Relaxed structures: NiAl2

Biaxial strain was applied to NiAl2 in the (001) plane. Positive strain is tensile. The atoms and the rest of the lattice relaxed, so that the only stress is the imposed one.

NiAl2 (C2/m), relaxed in PBEsol (VASP):
{"group": "C2/m", "cell": {"a": 12.804, "b": 2.837, "c": 4.445, "beta": 100.9}, "sites": [["Al", "4i", 0.0703, 0.5, 0.3008], ["Al", "4i", 0.2397, 0.5, 0.75], ["Ni", "4i", 0.0884, 0, 0.8487]]}

NiAl2 (C2/m), -0.75% biaxial strain in the (001) plane, relaxed in PBEsol (VASP):
{"group": "C2/m", "cell": {"a": 12.707, "b": 2.815, "c": 4.47, "beta": 100.59}, "sites": [["Al", "4i", 0.0706, 0.5, 0.302], ["Al", "4i", 0.2398, 0.5, 0.75], ["Ni", "4i", 0.0884, 0, 0.8512]]}

NiAl2 (C2/m), -1.5% biaxial strain in the (001) plane, relaxed in PBEsol (VASP):
{"group": "C2/m", "cell": {"a": 12.611, "b": 2.794, "c": 4.495, "beta": 100.31}, "sites": [["Al", "4i", 0.0708, 0.5, 0.3031], ["Al", "4i", 0.2399, 0.5, 0.7499], ["Ni", "4i", 0.0885, 0, 0.8534]]}

NiAl2 (C2/m), -2.25% biaxial strain in the (001) plane, relaxed in PBEsol (VASP):
{"group": "C2/m", "cell": {"a": 12.515, "b": 2.773, "c": 4.523, "beta": 100.03}, "sites": [["Al", "4i", 0.071, 0.5, 0.3044], ["Al", "4i", 0.24, 0.5, 0.7498], ["Ni", "4i", 0.0885, 0, 0.8558]]}

NiAl2 (C2/m), -2.25% biaxial strain in the (001) plane, other dimensions held, relaxed in PBEsol (VASP):
{"group": "C2/m", "cell": {"a": 12.515, "b": 2.773, "c": 4.442, "beta": 100.65}, "sites": [["Al", "4i", 0.0712, 0.5, 0.3038], ["Al", "4i", 0.2408, 0.5, 0.7498], ["Ni", "4i", 0.0884, 0, 0.8491]]}
